RbK3C4O4 (Amm2)

This crystal was built from KCO (I4/mmm) by replacing 25% of the K by Rb in an ordered pattern.

Structure relaxed by HSE06 in the program VASP. Also run on that structure: SCAN (VASP). Relaxed separately: r2SCAN (VASP) and the machine-learned potential SevenNet-0.

Computing times, on virtual CPUs of a shared Intel Xeon server
Method | k-points | One run
HSE06 (VASP) | 3×3×3 | 8.2 min on 8 CPUs
r2SCAN (VASP) | 5×5×5 | 3.2 min on 2 CPUs
SCAN (VASP) | 5×5×5 | 8.8 min on 1 CPU
HSE12 (VASP) | 3×3×3 | 4 min on 6 CPUs
SevenNet-0 | n/a | under 1 s on 1 CPU
One run is the wall time to compute the 12-atom cell from scratch, at fixed geometry with those k-points, plus any analysis of its bands, orbitals and charges, which differs between methods. Semilocal runs correct the energies, forces and stresses of HSE06 (VASP) for a coarse k-mesh, and a single run's time leaves them out.

A machine-learned potential finds that this structure, once disturbed, distorts and gains at least 6 meV per atom. The formation energy's elemental references include diamond-cubic C. The HSE06 k-mesh is coarse, which can put its gap about 0.05 eV off.

Orthorhombic, Amm2 (No. 38), with a = 5.683 Å, b = 5.686 Å, c = 12.893 Å
C 2a (0, 0, 0.4562), 2b (1/2, 0, 0.9503), 2b (1/2, 0, 0.0454), 2a (0, 0, 0.5512)
O 2a (0, 0, 0.3555), 2b (1/2, 0, 0.8495), 2b (1/2, 0, 0.1461), 2a (0, 0, 0.6519)
Rb 2a (0, 0, 0.1395)
K 2b (1/2, 0, 0.6434), 2b (1/2, 0, 0.3546), 2a (0, 0, 0.8564)

At 0 K, SevenNet-0 finds almost no stiffness against one strain.

Method | Band gap (eV) | Formation energy (eV/atom) | Volume per atom (Å³) | Harmonic-mean electron mass (m_e)
HSE06 | 3.43 | −0.855 | 17.36 | n/a
r2SCAN | 2.83 | −0.967 | 16.87 | 0.661
SevenNet-0 | n/a | −0.969 | 20.40 | n/a
SCAN | 2.62 | n/a | n/a | n/a

In HSE06 the gap is nearly direct in this ordered cell; the conduction edge is mainly K s, C p and O s.